Computed properties of ZnVO2S (P4/mmm)

This crystal was built from CdTiO2S (P4/mmm; itself made from CdTiO3 by substitution) by replacing Ti by V, then replacing Cd by Zn.

Method
We optimised the atoms and lattice with plane-wave PBE in VASP, keeping the symmetry. We then ran LDA (Quantum ESPRESSO) on the result. For comparison we relaxed it with the machine-learned potential MACE-MPA-0.

Computing times, on virtual CPUs of a shared server
Method | k-points | One run
PBE (VASP) | 10×10×7 | not given
LDA (Quantum ESPRESSO) | 10×10×7 | 2.7 min on 2 CPUs
MACE-MPA-0 | n/a | under 1 s on 1 CPU
One run is the wall time to compute the 5-atom cell from scratch, at fixed geometry with those k-points, plus any analysis of its bands, orbitals and charges, which differs between methods.

A machine-learned potential finds that this structure, once disturbed, distorts and gains at least 221 meV per atom. The density of states is a broadened average over interpolated bands, and can be 20% or more from the value at the Fermi level itself. The formation energy's elemental references include the S8 molecule. Bulk ZnVO2S was computed with parallel spins. At its relaxed geometry under PBE, the lower of two antiparallel starts ends within 15 meV per magnetic atom, so the true order is left open.

Structure
The crystal is tetragonal, P4/mmm (No. 123), with a = 3.647 Å, c = 5.153 Å. Its sites are O 2e (0, 1/2, 1/2); S 1c (1/2, 1/2, 0); V 1d (1/2, 1/2, 1/2); Zn 1a (0, 0, 0).

Stability
At 0 K, MACE-MPA-0 finds it unstable, with imaginary vibration at the zone centre (down to 171i cm⁻¹).

Properties
Formation energy (eV/atom): PBE gives −1.344
Spin moment per atom (μB): PBE gives 0.14, LDA gives 0.08
Volume per atom (Å³): PBE gives 13.71, MACE-MPA-0 gives 14.75
Bulk modulus (GPa): MACE-MPA-0 gives 106
Density of states at E_F (states/eV per atom): PBE gives 0.31, LDA gives 0.45

It has no band gap in PBE, and the states at the Fermi level are mainly V d.